Ca3Co3PbSn2 (Imm2)

The starting structure is that of CaCuSn (Imm2), with Cu replaced by Co, and the Sn on one of its sites replaced by Pb.

Method
VASP relaxed the atoms and the lattice in PBE, with PBE PAW potentials (Ca_pv, Co, Sn_d, Pb_d), a 520 eV cutoff, Gaussian smearing of 0.1 eV and 6×6×6 k-points along the computed cell's own vectors. The spins are collinear and spin–orbit coupling is left out, so no moment has an orbital part. An atom's moment is the part within a sphere round it, so the atoms' moments needn't add up to the cell's. In a test, such moments on V to Ni lay typically 0.2 to 0.4 μB from measured ordered moments. In a test, a search of spin orders like the one below ended with antiparallel spins for three in four known antiferromagnets, and with parallel ones for seven in eight ferromagnets.

Computing times, on virtual CPUs of a shared Intel Xeon server
Method | k-points | Work | Runs | Total CPU time
PBE (VASP) | 6×6×6 | 1 cell of 18 atoms, relaxed | 5 | 70 h
A total includes any relaxation, mostly from another method's geometry, and further runs for band edges, spin states, other properties or references, whose cells and meshes can differ.

The PBE formation energy is against the pure elements, each relaxed by the same method, and has no fitted corrections. In a test on known compounds, such values lay typically 0.05 eV per atom from measured enthalpies, and over 0.18 in one case of ten. It doesn't show whether the crystal is stable against other compounds.

Structure
The crystal is orthorhombic, Imm2 (No. 44), with a = 4.621 Å, b = 22.897 Å, c = 7.352 Å. These and the sites are of the conventional cell, and the computed one has 18 atoms.

Element | Site | Position | Spin moment in PBE (μB)
Ca | 4d | 0, 0.3372, 0.8962 | 0.00
Ca | 4d | 0, 0.1764, 0.0136 | 0.00
Ca | 2a | 0, 0, 0.9174 | −0.03
Ca | 2b | 0, 1/2, 0.0232 | −0.02
Co | 4d | 0, 0.2832, 0.2759 | 0.10
Co | 4d | 0, 0.4512, 0.6500 | 1.08
Co | 4d | 0, 0.1175, 0.6327 | −0.54
Sn | 4d | 0, 0.0693, 0.3114 | −0.01
Sn | 4d | 0, 0.2305, 0.5998 | 0.01
Pb | 4d | 0, 0.3988, 0.3181 | 0.00

Results
Property | Method and value
Net spin moment of the 18-atom cell | PBE gives 1.19 μB
Formation energy | PBE gives −0.193 eV/atom
Volume | PBE gives 21.61 Å³ per atom

In PBE the state given has antiparallel spins that don't cancel, and no gap or one of under 0.1 eV. Its spins started with sizes of 2.5 μB on Co. The crystal was first relaxed from a start with parallel spins, and one other pattern of signs was then tried at that geometry. The first state is the one given. The other had antiparallel spins that cancel, and lay 17 meV per atom of Co above it. An order that wasn't tried may lie lower. The relaxation kept the symmetry of the atoms and their starting spins. Any distortions of under 0.02 Å were then averaged out.